Relaxed structures: Ca3Cu2Zn2P4

A uniaxial stress strained Ca3Cu2Zn2P4 along [0001]. Positive strain is tensile. The atoms and the rest of the lattice relaxed, so that the only stress is the imposed one.

Ca3Cu2Zn2P4 (P-3m1), relaxed in r2SCAN+rVV10 (our DFT code):
{"group": "P-3m1", "cell": {"a": 4.003, "c": 14.591}, "sites": [["Ca", "1a", 0, 0, 0], ["Ca", "2c", 0, 0, 0.2679], ["Cu", "2d", "1/3", "2/3", 0.1351], ["P", "2d", "1/3", "2/3", 0.3899], ["P", "2d", "1/3", "2/3", 0.8659], ["Zn", "2d", "1/3", "2/3", 0.562]]}

Ca3Cu2Zn2P4 (P-3m1), relaxed in MN15 (VASP):
{"group": "P-3m1", "cell": {"a": 4.05, "c": 14.552}, "sites": [["Ca", "1a", 0, 0, 0], ["Ca", "2c", 0, 0, 0.267], ["Cu", "2d", "1/3", "2/3", 0.1341], ["P", "2d", "1/3", "2/3", 0.3892], ["P", "2d", "1/3", "2/3", 0.8663], ["Zn", "2d", "1/3", "2/3", 0.5619]]}

Ca3Cu2Zn2P4 (P-3m1), relaxed in WC (SIESTA):
{"group": "P-3m1", "cell": {"a": 4.007, "c": 14.48}, "sites": [["Ca", "1a", 0, 0, 0], ["Ca", "2c", 0, 0, 0.2679], ["Cu", "2d", "1/3", "2/3", 0.1354], ["P", "2d", "1/3", "2/3", 0.388], ["P", "2d", "1/3", "2/3", 0.866], ["Zn", "2d", "1/3", "2/3", 0.5607]]}

Ca3Cu2Zn2P4 (P-3m1), -1.5% uniaxial strain along [0001], relaxed in r2SCAN (our DFT code):
{"group": "P-3m1", "cell": {"a": 4.024, "c": 14.457}, "sites": [["Ca", "1a", 0, 0, 0], ["Ca", "2c", 0, 0, 0.2678], ["Cu", "2d", "1/3", "2/3", 0.1352], ["P", "2d", "1/3", "2/3", 0.3897], ["P", "2d", "1/3", "2/3", 0.866], ["Zn", "2d", "1/3", "2/3", 0.5625]]}

Ca3Cu2Zn2P4 (P-3m1), -1.5% uniaxial strain along [0001], relaxed in PBEsol (our DFT code):
{"group": "P-3m1", "cell": {"a": 3.992, "c": 14.306}, "sites": [["Ca", "1a", 0, 0, 0], ["Ca", "2c", 0, 0, 0.2679], ["Cu", "2d", "1/3", "2/3", 0.1356], ["P", "2d", "1/3", "2/3", 0.3887], ["P", "2d", "1/3", "2/3", 0.866], ["Zn", "2d", "1/3", "2/3", 0.5626]]}

Ca3Cu2Zn2P4 (P-3m1), -1.5% uniaxial strain along [0001], relaxed in r2SCAN+rVV10 (our DFT code):
{"group": "P-3m1", "cell": {"a": 4.013, "c": 14.372}, "sites": [["Ca", "1a", 0, 0, 0], ["Ca", "2c", 0, 0, 0.2676], ["Cu", "2d", "1/3", "2/3", 0.1351], ["P", "2d", "1/3", "2/3", 0.3892], ["P", "2d", "1/3", "2/3", 0.8661], ["Zn", "2d", "1/3", "2/3", 0.5626]]}

Ca3Cu2Zn2P4 (P-3m1), -1.5% uniaxial strain along [0001], relaxed in HSE06 (VASP):
{"group": "P-3m1", "cell": {"a": 4.067, "c": 14.462}, "sites": [["Ca", "1a", 0, 0, 0], ["Ca", "2c", 0, 0, 0.267], ["Cu", "2d", "1/3", "2/3", 0.1346], ["P", "2d", "1/3", "2/3", 0.3887], ["P", "2d", "1/3", "2/3", 0.8664], ["Zn", "2d", "1/3", "2/3", 0.5627]]}

Ca3Cu2Zn2P4 (P-3m1), -1.5% uniaxial strain along [0001], relaxed in MN15 (VASP):
{"group": "P-3m1", "cell": {"a": 4.048, "c": 14.33}, "sites": [["Ca", "1a", 0, 0, 0], ["Ca", "2c", 0, 0, 0.2667], ["Cu", "2d", "1/3", "2/3", 0.134], ["P", "2d", "1/3", "2/3", 0.3884], ["P", "2d", "1/3", "2/3", 0.8665], ["Zn", "2d", "1/3", "2/3", 0.5625]]}

Ca3Cu2Zn2P4 (P-3m1), -3% uniaxial strain along [0001], relaxed in r2SCAN (our DFT code):
{"group": "P-3m1", "cell": {"a": 4.034, "c": 14.237}, "sites": [["Ca", "1a", 0, 0, 0], ["Ca", "2c", 0, 0, 0.2675], ["Cu", "2d", "1/3", "2/3", 0.1352], ["P", "2d", "1/3", "2/3", 0.3889], ["P", "2d", "1/3", "2/3", 0.8662], ["Zn", "2d", "1/3", "2/3", 0.5631]]}

Ca3Cu2Zn2P4 (P-3m1), -3% uniaxial strain along [0001], relaxed in PBEsol (our DFT code):
{"group": "P-3m1", "cell": {"a": 4.004, "c": 14.088}, "sites": [["Ca", "1a", 0, 0, 0], ["Ca", "2c", 0, 0, 0.2675], ["Cu", "2d", "1/3", "2/3", 0.1356], ["P", "2d", "1/3", "2/3", 0.388], ["P", "2d", "1/3", "2/3", 0.8662], ["Zn", "2d", "1/3", "2/3", 0.5634]]}

Ca3Cu2Zn2P4 (P-3m1), -3% uniaxial strain along [0001], relaxed in r2SCAN+rVV10 (our DFT code):
{"group": "P-3m1", "cell": {"a": 4.024, "c": 14.153}, "sites": [["Ca", "1a", 0, 0, 0], ["Ca", "2c", 0, 0, 0.2673], ["Cu", "2d", "1/3", "2/3", 0.1351], ["P", "2d", "1/3", "2/3", 0.3885], ["P", "2d", "1/3", "2/3", 0.8663], ["Zn", "2d", "1/3", "2/3", 0.5633]]}

Ca3Cu2Zn2P4 (P-3m1), -3% uniaxial strain along [0001], relaxed in HSE06 (VASP):
{"group": "P-3m1", "cell": {"a": 4.069, "c": 14.242}, "sites": [["Ca", "1a", 0, 0, 0], ["Ca", "2c", 0, 0, 0.2668], ["Cu", "2d", "1/3", "2/3", 0.1345], ["P", "2d", "1/3", "2/3", 0.388], ["P", "2d", "1/3", "2/3", 0.8666], ["Zn", "2d", "1/3", "2/3", 0.5633]]}

Ca3Cu2Zn2P4 (P-3m1), -4.5% uniaxial strain along [0001], relaxed in r2SCAN (our DFT code):
{"group": "P-3m1", "cell": {"a": 4.046, "c": 14.017}, "sites": [["Ca", "1a", 0, 0, 0], ["Ca", "2c", 0, 0, 0.2672], ["Cu", "2d", "1/3", "2/3", 0.1351], ["P", "2d", "1/3", "2/3", 0.3882], ["P", "2d", "1/3", "2/3", 0.8664], ["Zn", "2d", "1/3", "2/3", 0.5639]]}

Ca3Cu2Zn2P4 (P-3m1), -4.5% uniaxial strain along [0001], relaxed in PBEsol (our DFT code):
{"group": "P-3m1", "cell": {"a": 4.016, "c": 13.87}, "sites": [["Ca", "1a", 0, 0, 0], ["Ca", "2c", 0, 0, 0.2673], ["Cu", "2d", "1/3", "2/3", 0.1356], ["P", "2d", "1/3", "2/3", 0.3872], ["P", "2d", "1/3", "2/3", 0.8665], ["Zn", "2d", "1/3", "2/3", 0.5642]]}

Ca3Cu2Zn2P4 (P-3m1), -4.5% uniaxial strain along [0001], relaxed in r2SCAN+rVV10 (our DFT code):
{"group": "P-3m1", "cell": {"a": 4.035, "c": 13.935}, "sites": [["Ca", "1a", 0, 0, 0], ["Ca", "2c", 0, 0, 0.267], ["Cu", "2d", "1/3", "2/3", 0.1351], ["P", "2d", "1/3", "2/3", 0.3877], ["P", "2d", "1/3", "2/3", 0.8665], ["Zn", "2d", "1/3", "2/3", 0.5641]]}

Ca3Cu2Zn2P4 (P-3m1), -4.5% uniaxial strain along [0001], relaxed in HSE06 (VASP):
{"group": "P-3m1", "cell": {"a": 4.073, "c": 14.022}, "sites": [["Ca", "1a", 0, 0, 0], ["Ca", "2c", 0, 0, 0.2665], ["Cu", "2d", "1/3", "2/3", 0.1344], ["P", "2d", "1/3", "2/3", 0.3872], ["P", "2d", "1/3", "2/3", 0.8668], ["Zn", "2d", "1/3", "2/3", 0.564]]}

Ca3Cu2Zn2P4 (P-3m1), -4.5% uniaxial strain along [0001], relaxed in MN15 (VASP):
{"group": "P-3m1", "cell": {"a": 4.079, "c": 13.894}, "sites": [["Ca", "1a", 0, 0, 0], ["Ca", "2c", 0, 0, 0.2663], ["Cu", "2d", "1/3", "2/3", 0.134], ["P", "2d", "1/3", "2/3", 0.387], ["P", "2d", "1/3", "2/3", 0.8668], ["Zn", "2d", "1/3", "2/3", 0.564]]}

Ca3Cu2Zn2P4 (P-3m1), -4.5% uniaxial strain along [0001], relaxed in WC (SIESTA):
{"group": "P-3m1", "cell": {"a": 4.041, "c": 13.827}, "sites": [["Ca", "1a", 0, 0, 0], ["Ca", "2c", 0, 0, 0.2669], ["Cu", "2d", "1/3", "2/3", 0.1354], ["P", "2d", "1/3", "2/3", 0.3855], ["P", "2d", "1/3", "2/3", 0.8667], ["Zn", "2d", "1/3", "2/3", 0.5629]]}

Ca3Cu2Zn2P4 (P-3m1), -4.5% uniaxial strain along [0001], other dimensions held, relaxed in r2SCAN (our DFT code):
{"group": "P-3m1", "cell": {"a": 4.014, "c": 14.017}, "sites": [["Ca", "1a", 0, 0, 0], ["Ca", "2c", 0, 0, 0.2672], ["Cu", "2d", "1/3", "2/3", 0.1351], ["P", "2d", "1/3", "2/3", 0.3881], ["P", "2d", "1/3", "2/3", 0.8664], ["Zn", "2d", "1/3", "2/3", 0.5637]]}

Ca3Cu2Zn2P4 (P-3m1), -4.5% uniaxial strain along [0001], other dimensions held, relaxed in PBEsol (our DFT code):
{"group": "P-3m1", "cell": {"a": 3.98, "c": 13.87}, "sites": [["Ca", "1a", 0, 0, 0], ["Ca", "2c", 0, 0, 0.2674], ["Cu", "2d", "1/3", "2/3", 0.1356], ["P", "2d", "1/3", "2/3", 0.387], ["P", "2d", "1/3", "2/3", 0.8665], ["Zn", "2d", "1/3", "2/3", 0.5639]]}

Ca3Cu2Zn2P4 (P-3m1), -4.5% uniaxial strain along [0001], other dimensions held, relaxed in r2SCAN+rVV10 (our DFT code):
{"group": "P-3m1", "cell": {"a": 4.003, "c": 13.935}, "sites": [["Ca", "1a", 0, 0, 0], ["Ca", "2c", 0, 0, 0.2671], ["Cu", "2d", "1/3", "2/3", 0.135], ["P", "2d", "1/3", "2/3", 0.3876], ["P", "2d", "1/3", "2/3", 0.8665], ["Zn", "2d", "1/3", "2/3", 0.5638]]}

Ca3Cu2Zn2P4 (P-3m1), -4.5% uniaxial strain along [0001], other dimensions held, relaxed in HSE06 (VASP):
{"group": "P-3m1", "cell": {"a": 4.052, "c": 14.022}, "sites": [["Ca", "1a", 0, 0, 0], ["Ca", "2c", 0, 0, 0.2665], ["Cu", "2d", "1/3", "2/3", 0.1345], ["P", "2d", "1/3", "2/3", 0.3872], ["P", "2d", "1/3", "2/3", 0.8668], ["Zn", "2d", "1/3", "2/3", 0.5638]]}
